Relaxed structures: WS2

Hydrostatic pressure was applied to WS2. The atoms and the lattice relaxed at each pressure.

WS2 (P-6m2), unstable to distortion according to a learned potential, relaxed in HSE06+D3 (VASP):
{"group": "P-6m2", "cell": {"a": 3.143, "c": 19.393}, "sites": [["S", "2g", 0, 0, 0.2447], ["S", "2g", 0, 0, 0.4053], ["S", "2h", "1/3", "2/3", 0.0803], ["W", "1a", 0, 0, 0], ["W", "2h", "1/3", "2/3", 0.325]]}

WS2 (P-6m2), unstable to distortion according to a learned potential, relaxed in rev-vdW-DF2 (Quantum ESPRESSO):
{"group": "P-6m2", "cell": {"a": 3.171, "c": 19.164}, "sites": [["S", "2g", 0, 0, 0.2411], ["S", "2g", 0, 0, 0.4058], ["S", "2h", "1/3", "2/3", 0.0824], ["W", "1a", 0, 0, 0], ["W", "2h", "1/3", "2/3", 0.3235]]}

WS2 (P-6m2), unstable to distortion according to a learned potential, relaxed in r2SCAN+D3(BJ) (VASP):
{"group": "P-6m2", "cell": {"a": 3.169, "c": 19.149}, "sites": [["S", "2g", 0, 0, 0.2422], ["S", "2g", 0, 0, 0.4053], ["S", "2h", "1/3", "2/3", 0.0815], ["W", "1a", 0, 0, 0], ["W", "2h", "1/3", "2/3", 0.3238]]}

WS2 (P-6m2), at 0.5 GPa, relaxed in HSE06+D3 (VASP):
{"group": "P-6m2", "cell": {"a": 3.139, "c": 19.157}, "sites": [["S", "2g", 0, 0, 0.2435], ["S", "2g", 0, 0, 0.4061], ["S", "2h", "1/3", "2/3", 0.0813], ["W", "1a", 0, 0, 0], ["W", "2h", "1/3", "2/3", 0.3248]]}

WS2 (P-6m2), at 0.5 GPa, relaxed in rev-vdW-DF2 (Quantum ESPRESSO):
{"group": "P-6m2", "cell": {"a": 3.166, "c": 18.999}, "sites": [["S", "2g", 0, 0, 0.2405], ["S", "2g", 0, 0, 0.4067], ["S", "2h", "1/3", "2/3", 0.0831], ["W", "1a", 0, 0, 0], ["W", "2h", "1/3", "2/3", 0.3236]]}

WS2 (P-6m2), at 0.5 GPa, relaxed in r2SCAN+D3(BJ) (VASP):
{"group": "P-6m2", "cell": {"a": 3.164, "c": 18.986}, "sites": [["S", "2g", 0, 0, 0.2417], ["S", "2g", 0, 0, 0.4062], ["S", "2h", "1/3", "2/3", 0.0823], ["W", "1a", 0, 0, 0], ["W", "2h", "1/3", "2/3", 0.324]]}

WS2 (P-6m2), at 1 GPa, relaxed in HSE06+D3 (VASP):
{"group": "P-6m2", "cell": {"a": 3.135, "c": 18.982}, "sites": [["S", "2g", 0, 0, 0.2426], ["S", "2g", 0, 0, 0.4068], ["S", "2h", "1/3", "2/3", 0.0821], ["W", "1a", 0, 0, 0], ["W", "2h", "1/3", "2/3", 0.3247]]}

WS2 (P-6m2), at 1 GPa, relaxed in rev-vdW-DF2 (Quantum ESPRESSO):
{"group": "P-6m2", "cell": {"a": 3.162, "c": 18.859}, "sites": [["S", "2g", 0, 0, 0.24], ["S", "2g", 0, 0, 0.4074], ["S", "2h", "1/3", "2/3", 0.0837], ["W", "1a", 0, 0, 0], ["W", "2h", "1/3", "2/3", 0.3237]]}

WS2 (P-6m2), at 1 GPa, relaxed in r2SCAN+D3(BJ) (VASP):
{"group": "P-6m2", "cell": {"a": 3.16, "c": 18.85}, "sites": [["S", "2g", 0, 0, 0.2412], ["S", "2g", 0, 0, 0.4069], ["S", "2h", "1/3", "2/3", 0.0829], ["W", "1a", 0, 0, 0], ["W", "2h", "1/3", "2/3", 0.3241]]}

WS2 (P-6m2), at 2 GPa, relaxed in HSE06+D3 (VASP):
{"group": "P-6m2", "cell": {"a": 3.127, "c": 18.713}, "sites": [["S", "2g", 0, 0, 0.2413], ["S", "2g", 0, 0, 0.4079], ["S", "2h", "1/3", "2/3", 0.0833], ["W", "1a", 0, 0, 0], ["W", "2h", "1/3", "2/3", 0.3246]]}

WS2 (P-6m2), at 2 GPa, relaxed in rev-vdW-DF2 (Quantum ESPRESSO):
{"group": "P-6m2", "cell": {"a": 3.153, "c": 18.632}, "sites": [["S", "2g", 0, 0, 0.2391], ["S", "2g", 0, 0, 0.4086], ["S", "2h", "1/3", "2/3", 0.0848], ["W", "1a", 0, 0, 0], ["W", "2h", "1/3", "2/3", 0.3239]]}

WS2 (P-6m2), at 2 GPa, relaxed in r2SCAN+D3(BJ) (VASP):
{"group": "P-6m2", "cell": {"a": 3.152, "c": 18.63}, "sites": [["S", "2g", 0, 0, 0.2403], ["S", "2g", 0, 0, 0.4081], ["S", "2h", "1/3", "2/3", 0.0839], ["W", "1a", 0, 0, 0], ["W", "2h", "1/3", "2/3", 0.3242]]}
